Relaxed structures: Mo4S3Se4Te

One point defect at a time was put into Mo4S3Se4Te: Se vacancy (site 4 of 4); Te-on-Se antisite (site 4 of 4). The perfect cell has 24 atoms. Its lattice was held, and the atoms relaxed.

Mo4S3Se4Te (Cm), relaxed in PBE+D3(BJ) (VASP):
{"group": "Cm", "cell": {"a": 25.947, "b": 3.255, "c": 5.621, "beta": 102.39}, "sites": [["Mo", "2a", 0.12, 0.5, 0.2692], ["Mo", "2a", 0.1204, 0, 0.7812], ["Mo", "2a", 0.3766, 0, 0.7217], ["Mo", "2a", 0.3769, 0.5, 0.2219], ["S", "2a", 0.0603, 0.5, 0.8814], ["S", "2a", 0.3173, 0.5, 0.495], ["S", "2a", 0.4363, 0, 0.1131], ["Se", "2a", 0.0545, 0, 0.3774], ["Se", "2a", 0.1879, 0.5, 0.0089], ["Se", "2a", 0.3094, 0, 0.9904], ["Se", "2a", 0.4442, 0.5, 0.6235], ["Te", "2a", 0.1959, 0, 0.5163]]}

Mo4S3Se4Te (started in Cm), relaxed in optB88-vdW (CP2K):
24
Lattice="-1.1812 3.321 5.6102 1.1812 3.321 -5.6102 -13.4577 -1.6605 0.0467" pbc="T T T"
Mo -2.383 3.321 -4.329
Se -11.206 1.66 -3.462
S -4.246 3.321 -2.773
Te -7.682 1.66 -2.723
Se -1.098 3.322 -2.098
Mo -2.978 1.661 -1.524
Mo -2.978 4.982 -1.524
Mo -9.972 1.66 -1.212
S -11.65 0 -0.633
S -11.65 3.321 -0.633
Se -8.485 0 0.038
Se -5.052 1.661 0
Se -8.485 3.321 0.038
Se -5.052 4.982 0
S -1.897 1.661 0.652
S -1.897 4.982 0.652
Mo -3.564 3.321 1.281
Mo -10.554 -0.001 1.516
Mo -10.554 3.32 1.516
Se -12.387 1.66 2.148
S -5.427 3.321 2.837
Te -8.863 1.66 2.887
Se -2.279 3.322 3.512
Mo -11.153 1.66 4.398

A neutral Se vacancy (site 4 of 4) in Mo4S3Se4Te (Cm), 24-atom cell, relaxed in PBE+D3(BJ) (VASP):
23
Lattice="-1.1624 3.2554 5.4998 1.1624 3.2554 -5.4998 -12.9731 -1.6277 0.1028" pbc="T T T"
Mo -2.273 3.255 -4.231
Se -10.86 1.628 -3.317
S -4.121 3.255 -2.746
Te -7.345 1.629 -2.592
Mo -2.854 1.659 -1.529
Mo -2.854 4.851 -1.529
Mo -9.61 1.628 -1.117
S -11.291 0.003 -0.556
S -11.291 3.253 -0.556
Se -4.902 1.601 -0.037
Se -4.901 4.909 -0.037
Se -8.125 -0.001 0.122
Se -8.124 3.257 0.121
S -1.772 1.64 0.629
S -1.772 4.87 0.629
Mo -3.435 3.255 1.238
Mo -10.193 -0.002 1.565
Mo -10.193 3.258 1.565
Se -12.015 1.628 2.174
S -5.293 3.255 2.789
Te -8.512 1.627 2.907
Se -2.156 3.255 3.417
Mo -10.777 1.628 4.382

A neutral Se vacancy (site 4 of 4) in Mo4S3Se4Te (Cm), 24-atom cell, relaxed in optB88-vdW (CP2K):
23
Lattice="-1.1812 3.321 5.6102 1.1812 3.321 -5.6102 -13.4577 -1.6605 0.0467" pbc="T T T"
Mo -2.359 3.32 -4.321
Se -11.24 1.661 -3.443
S -4.196 3.32 -2.782
Te -7.708 1.662 -2.71
Mo -2.945 1.682 -1.551
Mo -2.945 4.958 -1.551
Mo -10 1.661 -1.198
S -11.681 0.002 -0.62
S -11.681 3.321 -0.62
Se -5.018 1.638 -0.029
Se -5.018 5.003 -0.029
Se -8.513 0 0.052
Se -8.513 3.323 0.051
S -1.881 1.672 0.64
S -1.881 4.969 0.64
Mo -3.543 3.32 1.271
Mo -10.585 -0.002 1.528
Mo -10.585 3.324 1.529
Se -12.414 1.661 2.161
Te -8.892 1.66 2.898
S -5.402 3.32 2.856
Se -2.252 3.32 3.483
Mo -11.183 1.661 4.411

A neutral Te-on-Se antisite (site 4 of 4) in Mo4S3Se4Te (Cm), 24-atom cell, relaxed in PBE+D3(BJ) (VASP):
24
Lattice="-1.1624 3.2554 5.4998 1.1624 3.2554 -5.4998 -12.9731 -1.6277 0.1028" pbc="T T T"
Mo -2.337 3.255 -4.264
Se -10.8 1.628 -3.355
S -4.175 3.255 -2.725
Te -7.302 1.628 -2.609
Te -0.85 3.255 -2.002
Mo -2.934 1.61 -1.489
Mo -2.934 4.9 -1.489
Mo -9.569 1.628 -1.139
S -11.236 -0.007 -0.57
S -11.236 3.263 -0.57
Se -4.986 1.634 -0.003
Se -4.986 4.877 -0.003
Se -8.081 0.002 0.101
Se -8.082 3.253 0.101
S -1.83 1.625 0.643
S -1.83 4.886 0.643
Mo -3.493 3.255 1.253
Mo -10.142 0.004 1.549
Mo -10.142 3.252 1.55
Se -11.975 1.628 2.155
S -5.364 3.255 2.757
Te -8.457 1.627 2.892
Se -2.216 3.255 3.447
Mo -10.723 1.628 4.36

A neutral Te-on-Se antisite (site 4 of 4) in Mo4S3Se4Te (Cm), 24-atom cell, relaxed in optB88-vdW (CP2K):
24
Lattice="-1.1812 3.321 5.6102 1.1812 3.321 -5.6102 -13.4577 -1.6605 0.0467" pbc="T T T"
Mo -2.444 3.321 -4.331
Se -11.161 1.66 -3.494
Te -7.644 1.661 -2.745
S -4.276 3.321 -2.746
Te -0.934 3.321 -2.03
Mo -3.044 1.642 -1.496
Mo -3.044 5.001 -1.496
Mo -9.934 1.661 -1.237
S -11.603 -0.007 -0.652
S -11.603 3.327 -0.652
Se -8.446 0.002 0.015
Se -5.118 1.666 0.02
Se -8.447 3.319 0.015
Se -5.119 4.977 0.02
S -1.96 1.658 0.67
S -1.96 4.984 0.67
Mo -3.622 3.321 1.298
Mo -10.513 0.003 1.496
Mo -10.513 3.317 1.496
Se -12.353 1.66 2.126
S -5.489 3.321 2.848
Te -8.819 1.66 2.865
Se -2.336 3.321 3.529
Mo -11.108 1.66 4.373
